Relaxed structures: Zn3WN4

In Zn3WN4, one N atom in 16 was replaced by O, P or As. All runs used one cell of 32 atoms, in which the atoms and the lattice relaxed.

Zn3WN4 (I-42m), relaxed in optPBE-vdW (VASP):
{"group": "I-42m", "cell": {"a": 4.681, "c": 9.245}, "sites": [["N", "8i", 0.2334, 0.2334, 0.6184], ["W", "2b", 0, 0, 0.5], ["Zn", "2a", 0, 0, 0], ["Zn", "4d", 0, 0.5, 0.25]]}

O substituting for N in Zn3WN4 (I-42m), 1 in 16, relaxed in r2SCAN (our DFT code):
32
Lattice="4.6562 -4.6562 -0.007 -4.6399 -4.6399 0 -4.641 0.0012 -9.0435" pbc="T T T"
N -3.395 -8.063 -7.966
N -5.864 -5.885 -7.964
N -1.217 -5.884 -7.966
N -3.395 -3.415 -7.964
Zn -4.623 -6.962 -6.78
Zn -2.318 -4.657 -6.78
Zn -6.884 -4.591 -6.844
Zn -4.689 -2.396 -6.844
N -3.561 -5.719 -5.593
N -1.057 -3.583 -5.594
N -5.748 -3.532 -5.582
O -3.524 -1.116 -5.609
Zn -2.332 -6.948 -4.531
W 0.024 -4.664 -4.531
W -4.646 -4.633 -4.519
Zn -2.239 -2.401 -4.449
N -1.072 -5.717 -3.462
N 1.078 -3.568 -3.462
N -3.558 -3.536 -3.449
N -1.103 -1.082 -3.449
Zn 0.009 -6.968 -2.263
Zn -2.326 -4.64 -2.259
Zn 2.328 -4.649 -2.263
Zn 0 -2.314 -2.259
N -1.229 -8.051 -1.083
N -3.402 -5.878 -1.075
N 1.243 -5.883 -1.077
N -1.237 -3.403 -1.072
Zn 0.012 -9.292 -0.011
W 2.331 -6.971 -0.007
Zn 0.01 -4.65 -0.017
W 2.327 -2.327 -0.004

O substituting for N in Zn3WN4 (I-42m), 1 in 16, relaxed in PBEsol (our DFT code):
32
Lattice="4.6373 -4.6373 -0.0069 -4.6206 -4.6206 0 -4.6219 0.0014 -9.0188" pbc="T T T"
N -3.388 -8.033 -7.942
N -5.834 -5.857 -7.938
N -1.208 -5.853 -7.942
N -3.384 -3.407 -7.938
Zn -4.603 -6.933 -6.762
Zn -6.851 -4.567 -6.83
Zn -2.308 -4.638 -6.762
Zn -4.674 -2.39 -6.83
N -3.541 -5.7 -5.582
N -1.054 -3.566 -5.582
N -5.73 -3.511 -5.567
O -3.505 -1.116 -5.597
Zn -2.324 -6.918 -4.516
W -4.627 -4.615 -4.506
W 0.028 -4.649 -4.521
Zn -2.224 -2.396 -4.432
N -1.072 -5.697 -3.448
N -3.539 -3.518 -3.434
N 1.076 -3.549 -3.448
N -1.102 -1.081 -3.434
Zn 0.009 -6.938 -2.257
Zn -2.316 -4.621 -2.251
Zn 2.317 -4.629 -2.257
Zn 0 -2.305 -2.251
N -1.219 -8.022 -1.085
N 1.233 -5.853 -1.079
N -3.393 -5.848 -1.075
N -1.227 -3.393 -1.073
Zn 0.011 -9.252 -0.013
W 2.321 -6.941 -0.008
Zn 0.009 -4.63 -0.017
W 2.317 -2.317 -0.004

O substituting for N in Zn3WN4 (I-42m), 1 in 16, relaxed in optPBE-vdW (VASP):
32
Lattice="4.7234 -4.7234 -0.0073 -4.7065 -4.7065 0 -4.7076 0.0011 -9.1858" pbc="T T T"
N -3.441 -8.174 -8.095
N -5.951 -5.974 -8.093
N -1.239 -5.972 -8.095
N -3.439 -3.462 -8.093
Zn -6.977 -4.653 -6.959
Zn -4.76 -2.436 -6.959
Zn -4.689 -7.062 -6.887
Zn -2.351 -4.724 -6.887
N -3.616 -5.797 -5.679
N -5.827 -3.586 -5.668
N -1.066 -3.64 -5.679
O -3.581 -1.125 -5.694
Zn -2.365 -7.048 -4.604
W -4.713 -4.7 -4.591
W 0.024 -4.731 -4.601
Zn -2.267 -2.439 -4.512
N -1.083 -5.794 -3.517
N -3.613 -3.594 -3.505
N 1.087 -3.623 -3.517
N -1.113 -1.093 -3.505
Zn 0.01 -7.069 -2.299
Zn -2.361 -4.707 -2.291
Zn 2.363 -4.716 -2.299
Zn 0.001 -2.346 -2.291
N -1.251 -8.162 -1.097
N -3.448 -5.965 -1.087
N 1.266 -5.972 -1.094
N -1.259 -3.448 -1.086
Zn 0.012 -9.424 -0.01
W 2.364 -7.07 -0.009
Zn 0.012 -4.718 -0.02
W 2.361 -2.361 -0.004

O substituting for N in Zn3WN4 (I-42m), 1 in 16, relaxed in HSE06 (our DFT code):
32
Lattice="4.6892 -4.6892 -0.0065 -4.6723 -4.6723 0 -4.6741 0.0018 -9.0231" pbc="T T T"
N -3.41 -8.11 -7.955
N -5.915 -5.935 -7.953
N -1.235 -5.935 -7.955
N -3.41 -3.429 -7.953
Zn -4.655 -7.009 -6.772
Zn -2.336 -4.69 -6.772
Zn -6.929 -4.621 -6.837
Zn -4.723 -2.415 -6.837
N -3.595 -5.749 -5.572
N -5.775 -3.569 -5.563
N -1.055 -3.618 -5.57
O -3.566 -1.106 -5.582
Zn -2.346 -6.998 -4.525
W -4.677 -4.667 -4.509
W 0.02 -4.693 -4.519
Zn -2.257 -2.415 -4.435
N -1.068 -5.746 -3.464
N -3.592 -3.573 -3.451
N 1.074 -3.605 -3.464
N -1.1 -1.08 -3.451
Zn 0.011 -7.019 -2.251
Zn 2.347 -4.683 -2.251
Zn -2.344 -4.672 -2.245
Zn 0 -2.328 -2.245
N -1.247 -8.098 -1.073
N -3.416 -5.928 -1.063
N 1.262 -5.934 -1.066
N -1.255 -3.417 -1.061
Zn 0.012 -9.357 -0.009
W 2.348 -7.02 -0.007
Zn 0.011 -4.683 -0.018
W 2.344 -2.344 -0.004

P substituting for N in Zn3WN4 (I-42m), 1 in 16, relaxed in r2SCAN (our DFT code):
32
Lattice="4.6657 -4.6657 -0.0005 -4.6722 -4.6722 0 -4.6685 -0.0037 -9.2094" pbc="T T T"
Zn -0.025 -4.647 -9.192
W -2.325 -2.347 -9.205
N -3.458 -8.033 -8.171
N -5.863 -5.928 -8.174
N -1.312 -5.886 -8.171
N -3.416 -3.482 -8.174
Zn -6.863 -4.525 -7.086
Zn -4.819 -2.481 -7.086
Zn -4.682 -6.994 -6.89
Zn -2.35 -4.663 -6.89
P -3.489 -1.184 -5.805
N -3.588 -5.757 -5.679
N -5.752 -3.592 -5.664
N -1.094 -3.578 -5.692
Zn -2.338 -7.007 -4.598
W -4.663 -4.681 -4.584
W -0.112 -4.56 -4.457
Zn -2.232 -2.44 -4.396
N -1.149 -5.757 -3.457
N -3.588 -3.633 -3.455
N 1.085 -3.523 -3.457
N -1.039 -1.084 -3.455
Zn -0.024 -7.013 -2.321
Zn 2.341 -4.648 -2.321
Zn -2.368 -4.694 -2.228
Zn 0.021 -2.304 -2.228
N 1.245 -5.917 -1.17
N -1.26 -8.084 -1.103
N -1.245 -3.427 -1.088
N -3.434 -5.91 -1.023
W 2.309 -6.981 -0.056
Zn 0.026 -4.698 -0.08

P substituting for N in Zn3WN4 (I-42m), 1 in 16, relaxed in PBEsol (our DFT code):
32
Lattice="4.6438 -4.6438 0.0023 -4.6522 -4.6522 0 -4.6503 -0.0019 -9.1801" pbc="T T T"
Zn -0.032 -4.62 -9.161
W -2.319 -2.333 -9.172
N -3.457 -7.997 -8.138
N -5.836 -5.895 -8.14
N -1.307 -5.847 -8.138
N -3.41 -3.468 -8.14
Zn -6.834 -4.495 -7.069
Zn -4.809 -2.47 -7.069
Zn -4.667 -6.96 -6.865
Zn -2.344 -4.637 -6.865
P -3.47 -1.182 -5.789
N -3.57 -5.734 -5.664
N -1.092 -3.56 -5.687
N -5.736 -3.569 -5.648
Zn -2.331 -6.973 -4.58
W -4.645 -4.659 -4.569
W -0.115 -4.537 -4.438
Zn -2.215 -2.437 -4.379
N -1.151 -5.742 -3.441
N -3.567 -3.613 -3.439
N 1.09 -3.501 -3.441
N -1.04 -1.085 -3.439
Zn -0.026 -6.982 -2.313
Zn 2.33 -4.626 -2.313
Zn -2.355 -4.674 -2.22
Zn 0.021 -2.297 -2.22
N 1.235 -5.887 -1.168
N -1.253 -8.052 -1.102
N -1.233 -3.419 -1.085
N -3.427 -5.878 -1.022
W 2.298 -6.95 -0.051
Zn 0.027 -4.679 -0.077

P substituting for N in Zn3WN4 (I-42m), 1 in 16, relaxed in optPBE-vdW (VASP):
32
Lattice="4.7309 -4.7309 -0.0002 -4.7376 -4.7376 0 -4.7341 -0.0035 -9.3447" pbc="T T T"
Zn -0.027 -4.711 -9.328
W -2.358 -2.379 -9.341
N -3.505 -8.143 -8.293
N -5.951 -6.014 -8.296
N -1.332 -5.97 -8.293
N -3.461 -3.524 -8.296
Zn -6.965 -4.592 -7.186
Zn -4.883 -2.51 -7.186
Zn -4.748 -7.089 -6.993
Zn -2.386 -4.727 -6.993
P -3.543 -1.195 -5.883
N -3.642 -5.833 -5.76
N -1.104 -3.634 -5.781
N -5.831 -3.645 -5.741
Zn -2.372 -7.103 -4.665
W -4.729 -4.746 -4.651
W -0.115 -4.623 -4.523
Zn -2.264 -2.474 -4.468
N -1.16 -5.837 -3.512
N -3.64 -3.686 -3.509
N 1.099 -3.577 -3.512
N -1.052 -1.097 -3.509
Zn -0.023 -7.111 -2.354
Zn 2.374 -4.715 -2.354
Zn -2.4 -4.758 -2.262
Zn 0.021 -2.337 -2.262
N 1.267 -6.005 -1.181
N -1.281 -8.194 -1.118
N -1.264 -3.473 -1.1
N -3.479 -5.996 -1.038
W 2.343 -7.081 -0.054
Zn 0.028 -4.765 -0.079

P substituting for N in Zn3WN4 (I-42m), 1 in 16, relaxed in HSE06 (our DFT code):
32
Lattice="4.6829 -4.6829 -0.0012 -4.6898 -4.6898 0 -4.6852 -0.0047 -9.2369" pbc="T T T"
Zn -0.024 -4.666 -9.218
W -2.333 -2.356 -9.233
N -3.461 -8.054 -8.205
N -5.894 -5.961 -8.207
N -1.325 -5.918 -8.205
N -3.419 -3.486 -8.207
Zn -6.888 -4.544 -7.108
Zn -4.835 -2.492 -7.108
Zn -4.699 -7.019 -6.912
Zn -2.361 -4.68 -6.912
P -3.503 -1.187 -5.819
N -3.61 -5.77 -5.687
N -5.764 -3.615 -5.673
N -1.087 -3.603 -5.7
Zn -2.347 -7.033 -4.615
W -4.681 -4.698 -4.597
W -0.112 -4.578 -4.47
Zn -2.239 -2.451 -4.404
N -1.144 -5.767 -3.476
N -3.611 -3.655 -3.473
N 1.078 -3.546 -3.476
N -1.035 -1.079 -3.473
Zn -0.024 -7.039 -2.327
Zn 2.35 -4.666 -2.327
Zn -2.38 -4.709 -2.235
Zn 0.02 -2.31 -2.235
N 1.257 -5.947 -1.165
N -1.274 -8.105 -1.1
N -1.259 -3.431 -1.083
N -3.438 -5.941 -1.02
W 2.316 -7.006 -0.057
Zn 0.026 -4.716 -0.081

As substituting for N in Zn3WN4 (I-42m), 1 in 16, relaxed in r2SCAN (our DFT code):
32
Lattice="4.6768 -4.6768 -0.0024 -4.6842 -4.6842 0 -4.6782 -0.006 -9.2285" pbc="T T T"
Zn -0.028 -4.656 -9.211
W -2.327 -2.357 -9.223
N -3.471 -8.043 -8.201
N -5.864 -5.95 -8.203
N -1.326 -5.898 -8.201
N -3.419 -3.504 -8.203
Zn -6.841 -4.505 -7.148
Zn -4.863 -2.527 -7.148
Zn -4.693 -7.012 -6.901
Zn -2.356 -4.676 -6.901
As -3.483 -1.201 -5.835
N -3.599 -5.77 -5.687
N -5.764 -3.604 -5.669
N -1.095 -3.589 -5.706
Zn -2.344 -7.025 -4.606
W -4.674 -4.695 -4.59
W -0.137 -4.547 -4.434
Zn -2.209 -2.475 -4.351
N -1.163 -5.772 -3.454
N -3.602 -3.651 -3.451
N 1.088 -3.521 -3.454
N -1.033 -1.083 -3.451
Zn -0.03 -7.033 -2.331
Zn 2.348 -4.654 -2.331
Zn -2.38 -4.71 -2.221
Zn 0.026 -2.305 -2.221
N 1.249 -5.933 -1.189
N -1.267 -8.101 -1.108
N -1.25 -3.435 -1.089
N -3.443 -5.925 -1.012
W 2.309 -6.993 -0.068
Zn 0.032 -4.717 -0.099

As substituting for N in Zn3WN4 (I-42m), 1 in 16, relaxed in PBEsol (our DFT code):
32
Lattice="4.6543 -4.6543 0.0011 -4.6639 -4.6639 0 -4.6602 -0.0037 -9.1994" pbc="T T T"
Zn -0.036 -4.628 -9.18
W -2.322 -2.342 -9.19
N -3.472 -8.005 -8.167
N -5.838 -5.914 -8.169
N -1.322 -5.856 -8.167
N -3.413 -3.49 -8.169
Zn -6.812 -4.472 -7.133
Zn -4.856 -2.516 -7.133
Zn -4.679 -6.977 -6.875
Zn -2.351 -4.649 -6.875
As -3.464 -1.2 -5.819
N -3.582 -5.746 -5.673
N -5.748 -3.58 -5.652
N -1.093 -3.571 -5.702
Zn -2.337 -6.99 -4.588
W -4.656 -4.672 -4.575
W -0.142 -4.522 -4.413
Zn -2.19 -2.474 -4.332
N -1.164 -5.758 -3.439
N -3.581 -3.631 -3.434
N 1.094 -3.5 -3.439
N -1.033 -1.083 -3.434
Zn -0.032 -7 -2.321
Zn 2.336 -4.632 -2.321
Zn -2.365 -4.69 -2.213
Zn 0.026 -2.298 -2.213
N 1.239 -5.902 -1.188
N -1.26 -8.067 -1.106
N -1.237 -3.427 -1.086
N -3.436 -5.892 -1.011
W 2.298 -6.962 -0.063
Zn 0.033 -4.697 -0.095

As substituting for N in Zn3WN4 (I-42m), 1 in 16, relaxed in optPBE-vdW (VASP):
32
Lattice="4.7427 -4.7427 -0.0009 -4.7507 -4.7507 0 -4.7458 -0.0048 -9.3683" pbc="T T T"
Zn -0.031 -4.719 -9.351
W -2.362 -2.388 -9.364
N -3.521 -8.152 -8.326
N -5.955 -6.036 -8.328
N -1.35 -5.98 -8.326
N -3.466 -3.546 -8.328
Zn -6.944 -4.567 -7.254
Zn -4.934 -2.557 -7.254
Zn -4.762 -7.107 -7.007
Zn -2.395 -4.739 -7.007
As -3.535 -1.215 -5.917
N -3.655 -5.846 -5.77
N -1.104 -3.646 -5.8
N -5.845 -3.657 -5.746
Zn -2.38 -7.122 -4.673
W -4.74 -4.761 -4.658
W -0.143 -4.607 -4.499
Zn -2.238 -2.513 -4.42
N -1.175 -5.854 -3.51
N -3.655 -3.705 -3.505
N 1.103 -3.576 -3.51
N -1.045 -1.096 -3.505
Zn -0.029 -7.132 -2.364
Zn 2.381 -4.721 -2.364
Zn -2.412 -4.776 -2.255
Zn 0.026 -2.339 -2.255
N 1.271 -6.022 -1.2
N -1.289 -8.212 -1.122
N -1.269 -3.482 -1.101
N -3.489 -6.012 -1.027
W 2.343 -7.094 -0.066
Zn 0.034 -4.785 -0.098

As substituting for N in Zn3WN4 (I-42m), 1 in 16, relaxed in HSE06 (our DFT code):
32
Lattice="4.6939 -4.6939 -0.0029 -4.7025 -4.7025 0 -4.6953 -0.0072 -9.255" pbc="T T T"
W -2.336 -2.366 -9.251
Zn -0.026 -4.676 -9.236
N -3.475 -8.065 -8.234
N -5.897 -5.982 -8.235
N -1.34 -5.93 -8.234
N -3.423 -3.508 -8.235
Zn -6.87 -4.527 -7.166
Zn -4.878 -2.535 -7.166
Zn -4.711 -7.037 -6.922
Zn -2.368 -4.694 -6.922
As -3.497 -1.206 -5.849
N -3.622 -5.783 -5.694
N -5.776 -3.629 -5.679
N -1.088 -3.615 -5.712
Zn -2.353 -7.052 -4.622
W -4.692 -4.713 -4.603
W -0.138 -4.565 -4.446
Zn -2.219 -2.483 -4.361
N -1.158 -5.783 -3.473
N -3.625 -3.673 -3.469
N 1.081 -3.545 -3.473
N -1.029 -1.078 -3.469
Zn -0.03 -7.059 -2.335
Zn 2.357 -4.673 -2.335
Zn -2.392 -4.726 -2.227
Zn 0.024 -2.31 -2.227
N 1.26 -5.963 -1.184
N -1.282 -8.123 -1.104
N -1.264 -3.439 -1.084
N -3.448 -5.957 -1.011
W 2.317 -7.019 -0.069
Zn 0.032 -4.735 -0.099
